Relaxed structures: CaMgGa2

In CaMgGa2, one Mg atom in 8 was replaced by Mn, Zn or In. All runs used one cell of 32 atoms, in which the atoms and the lattice relaxed.

CaMgGa2 (Fm-3m), relaxed in PBEsol (Quantum ESPRESSO):
{"group": "Fm-3m", "cell": {"a": 6.905}, "sites": [["Ca", "4a", 0, 0, 0], ["Ga", "8c", 0.25, 0.25, 0.25], ["Mg", "4b", 0, 0, 0.5]]}

CaMgGa2 (Fm-3m), relaxed in SOGGA (VASP):
{"group": "Fm-3m", "cell": {"a": 6.896}, "sites": [["Ca", "4a", 0, 0, 0], ["Ga", "8c", 0.25, 0.25, 0.25], ["Mg", "4b", 0, 0, 0.5]]}

Mn substituting for Mg in CaMgGa2 (Fm-3m), 1 in 8, spin-polarized, relaxed in r2SCAN (VASP):
{"group": "Fm-3m", "cell": {"a": 13.884}, "sites": [["Ca", "8c", 0.25, 0.25, 0.25], ["Ca", "24e", 0, 0, 0.2484], ["Ga", "32f", 0.1215, 0.1215, 0.3785], ["Ga", "32f", 0.1245, 0.1245, 0.1245], ["Mg", "4a", 0, 0, 0], ["Mg", "24d", 0, 0.25, 0.25], ["Mn", "4b", 0, 0, 0.5]]}

Mn substituting for Mg in CaMgGa2 (Fm-3m), 1 in 8, spin-polarized, relaxed in PBEsol (Quantum ESPRESSO):
{"group": "Fm-3m", "cell": {"a": 13.737}, "sites": [["Ca", "8c", 0.25, 0.25, 0.25], ["Ca", "24e", 0, 0, 0.2466], ["Ga", "32f", 0.1186, 0.1186, 0.3814], ["Ga", "32f", 0.1245, 0.1245, 0.1245], ["Mg", "4a", 0, 0, 0], ["Mg", "24d", 0, 0.25, 0.25], ["Mn", "4b", 0, 0, 0.5]]}

Mn substituting for Mg in CaMgGa2 (Fm-3m), 1 in 8, spin-polarized, relaxed in SOGGA (VASP):
{"group": "Fm-3m", "cell": {"a": 13.714}, "sites": [["Ca", "8c", 0.25, 0.25, 0.25], ["Ca", "24e", 0, 0, 0.2466], ["Ga", "32f", 0.1185, 0.1185, 0.3815], ["Ga", "32f", 0.1245, 0.1245, 0.1245], ["Mg", "4a", 0, 0, 0], ["Mg", "24d", 0, 0.25, 0.25], ["Mn", "4b", 0, 0, 0.5]]}

Zn substituting for Mg in CaMgGa2 (Fm-3m), 1 in 8, relaxed in r2SCAN (VASP):
{"group": "Fm-3m", "cell": {"a": 13.885}, "sites": [["Ca", "8c", 0.25, 0.25, 0.25], ["Ca", "24e", 0, 0, 0.2511], ["Ga", "32f", 0.1234, 0.1234, 0.3766], ["Ga", "32f", 0.1244, 0.1244, 0.1244], ["Mg", "4a", 0, 0, 0], ["Mg", "24d", 0, 0.25, 0.25], ["Zn", "4b", 0, 0, 0.5]]}

Zn substituting for Mg in CaMgGa2 (Fm-3m), 1 in 8, relaxed in PBEsol (Quantum ESPRESSO):
{"group": "Fm-3m", "cell": {"a": 13.757}, "sites": [["Ca", "8c", 0.25, 0.25, 0.25], ["Ca", "24e", 0, 0, 0.2508], ["Ga", "32f", 0.1231, 0.1231, 0.3769], ["Ga", "32f", 0.1246, 0.1246, 0.1246], ["Mg", "4a", 0, 0, 0], ["Mg", "24d", 0, 0.25, 0.25], ["Zn", "4b", 0, 0, 0.5]]}

Zn substituting for Mg in CaMgGa2 (Fm-3m), 1 in 8, relaxed in SOGGA (VASP):
{"group": "Fm-3m", "cell": {"a": 13.733}, "sites": [["Ca", "8c", 0.25, 0.25, 0.25], ["Ca", "24e", 0, 0, 0.2509], ["Ga", "32f", 0.123, 0.123, 0.377], ["Ga", "32f", 0.1245, 0.1245, 0.1245], ["Mg", "4a", 0, 0, 0], ["Mg", "24d", 0, 0.25, 0.25], ["Zn", "4b", 0, 0, 0.5]]}

In substituting for Mg in CaMgGa2 (Fm-3m), 1 in 8, relaxed in r2SCAN (VASP):
{"group": "Fm-3m", "cell": {"a": 13.958}, "sites": [["Ca", "8c", 0.25, 0.25, 0.25], ["Ca", "24e", 0, 0, 0.2517], ["Ga", "32f", 0.1235, 0.1235, 0.1235], ["Ga", "32f", 0.1262, 0.1262, 0.3738], ["In", "4b", 0, 0, 0.5], ["Mg", "4a", 0, 0, 0], ["Mg", "24d", 0, 0.25, 0.25]]}

In substituting for Mg in CaMgGa2 (Fm-3m), 1 in 8, relaxed in PBEsol (Quantum ESPRESSO):
{"group": "Fm-3m", "cell": {"a": 13.83}, "sites": [["Ca", "8c", 0.25, 0.25, 0.25], ["Ca", "24e", 0, 0, 0.2516], ["Ga", "32f", 0.1235, 0.1235, 0.1235], ["Ga", "32f", 0.126, 0.126, 0.374], ["In", "4b", 0, 0, 0.5], ["Mg", "4a", 0, 0, 0], ["Mg", "24d", 0, 0.25, 0.25]]}

In substituting for Mg in CaMgGa2 (Fm-3m), 1 in 8, relaxed in SOGGA (VASP):
{"group": "Fm-3m", "cell": {"a": 13.804}, "sites": [["Ca", "8c", 0.25, 0.25, 0.25], ["Ca", "24e", 0, 0, 0.2515], ["Ga", "32f", 0.1233, 0.1233, 0.1233], ["Ga", "32f", 0.1257, 0.1257, 0.3743], ["In", "4b", 0, 0, 0.5], ["Mg", "4a", 0, 0, 0], ["Mg", "24d", 0, 0.25, 0.25]]}
